Relaxed structures: SnMgSe2

A uniaxial stress strained SnMgSe2 along [1-100]. Positive strain is tensile. Indices refer to the conventional cell of the ordered crystal (P63mc). The atoms and the rest of the lattice relaxed, so that the only stress is the imposed one.

SnMgSe2 (P63mc), relaxed in LDA (Quantum ESPRESSO):
{"group": "P6_3mc", "cell": {"a": 4.057, "c": 15.029}, "sites": [["Mg", "2b", "1/3", "2/3", 0.4048], ["Se", "2b", "1/3", "2/3", 0.5769], ["Se", "2b", "1/3", "2/3", 0.8408], ["Sn", "2b", "1/3", "2/3", 0.1775]]}

SnMgSe2 (P63mc), relaxed in BEEF-vdW (VASP):
{"group": "P6_3mc", "cell": {"a": 4.205, "c": 15.677}, "sites": [["Mg", "2b", "1/3", "2/3", 0.404], ["Se", "2b", "1/3", "2/3", 0.5756], ["Se", "2b", "1/3", "2/3", 0.8484], ["Sn", "2b", "1/3", "2/3", 0.172]]}

SnMgSe2 (P63mc), -0.8% uniaxial strain along [1-100], relaxed in r2SCAN+rVV10 (our DFT code):
{"group": "Cmc2_1", "cell": {"a": 4.134, "b": 7.071, "c": 15.371}, "sites": [["Mg", "4a", 0, 0.3333, 0.5957], ["Se", "4a", 0, 0.3301, 0.424], ["Se", "4a", 0, 0.3315, 0.1543], ["Sn", "4a", 0, 0.3357, 0.8259]]}

SnMgSe2 (P63mc), -0.8% uniaxial strain along [1-100], relaxed in rVV10 (our DFT code):
{"group": "Cmc2_1", "cell": {"a": 4.196, "b": 7.178, "c": 15.536}, "sites": [["Mg", "4a", 0, 0.3333, 0.5954], ["Se", "4a", 0, 0.3307, 0.4245], ["Se", "4a", 0, 0.3316, 0.1546], ["Sn", "4a", 0, 0.3349, 0.8255]]}

SnMgSe2 (P63mc), +0.8% uniaxial strain along [1-100], relaxed in r2SCAN+rVV10 (our DFT code):
{"group": "Cmc2_1", "cell": {"a": 4.096, "b": 7.185, "c": 15.335}, "sites": [["Mg", "4a", 0, 0.3334, 0.096], ["Se", "4a", 0, 0.335, 0.654], ["Se", "4a", 0, 0.3372, 0.9239], ["Sn", "4a", 0, 0.3301, 0.3261]]}

SnMgSe2 (P63mc), +0.8% uniaxial strain along [1-100], relaxed in rVV10 (our DFT code):
{"group": "Cmc2_1", "cell": {"a": 4.158, "b": 7.294, "c": 15.499}, "sites": [["Mg", "4a", 0, 0.3334, 0.0957], ["Se", "4a", 0, 0.335, 0.6544], ["Se", "4a", 0, 0.3378, 0.9243], ["Sn", "4a", 0, 0.3297, 0.3256]]}

SnMgSe2 (P63mc), +1.6% uniaxial strain along [1-100], relaxed in r2SCAN+rVV10 (our DFT code):
{"group": "Cmc2_1", "cell": {"a": 4.079, "b": 7.242, "c": 15.311}, "sites": [["Mg", "4a", 0, 0.3334, 0.0962], ["Se", "4a", 0, 0.3366, 0.6538], ["Se", "4a", 0, 0.3408, 0.9238], ["Sn", "4a", 0, 0.3272, 0.3262]]}

SnMgSe2 (P63mc), +1.6% uniaxial strain along [1-100], relaxed in rVV10 (our DFT code):
{"group": "Cmc2_1", "cell": {"a": 4.141, "b": 7.351, "c": 15.476}, "sites": [["Mg", "4a", 0, 0.3333, 0.0958], ["Se", "4a", 0, 0.3366, 0.6542], ["Se", "4a", 0, 0.3416, 0.9242], ["Sn", "4a", 0, 0.3266, 0.3257]]}

SnMgSe2 (P63mc), +1.6% uniaxial strain along [1-100], relaxed in LDA (Quantum ESPRESSO):
{"group": "Cmc2_1", "cell": {"a": 4.02, "b": 7.139, "c": 14.989}, "sites": [["Mg", "4a", 0, 0.3318, 0.0955], ["Se", "4a", 0, 0.3384, 0.6589], ["Se", "4a", 0, 0.3416, 0.923], ["Sn", "4a", 0, 0.3269, 0.3226]]}

SnMgSe2 (P63mc), +1.6% uniaxial strain along [1-100], relaxed in BEEF-vdW (VASP):
{"group": "Cmc2_1", "cell": {"a": 4.172, "b": 7.399, "c": 15.639}, "sites": [["Mg", "4a", 0, 0.3373, 0.0963], ["Se", "4a", 0, 0.3326, 0.6512], ["Se", "4a", 0, 0.3423, 0.9242], ["Sn", "4a", 0, 0.3255, 0.3282]]}

SnMgSe2 (P63mc), +1.6% uniaxial strain along [1-100], other dimensions held, relaxed in r2SCAN+rVV10 (our DFT code):
{"group": "Cmc2_1", "cell": {"a": 4.115, "b": 7.242, "c": 15.355}, "sites": [["Mg", "4a", 0, 0.3337, 0.0964], ["Se", "4a", 0, 0.3352, 0.6531], ["Se", "4a", 0, 0.3383, 0.9237], ["Sn", "4a", 0, 0.3292, 0.3268]]}

SnMgSe2 (P63mc), +1.6% uniaxial strain along [1-100], other dimensions held, relaxed in rVV10 (our DFT code):
{"group": "Cmc2_1", "cell": {"a": 4.178, "b": 7.351, "c": 15.519}, "sites": [["Mg", "4a", 0, 0.3337, 0.096], ["Se", "4a", 0, 0.335, 0.6535], ["Se", "4a", 0, 0.3387, 0.9241], ["Sn", "4a", 0, 0.329, 0.3263]]}
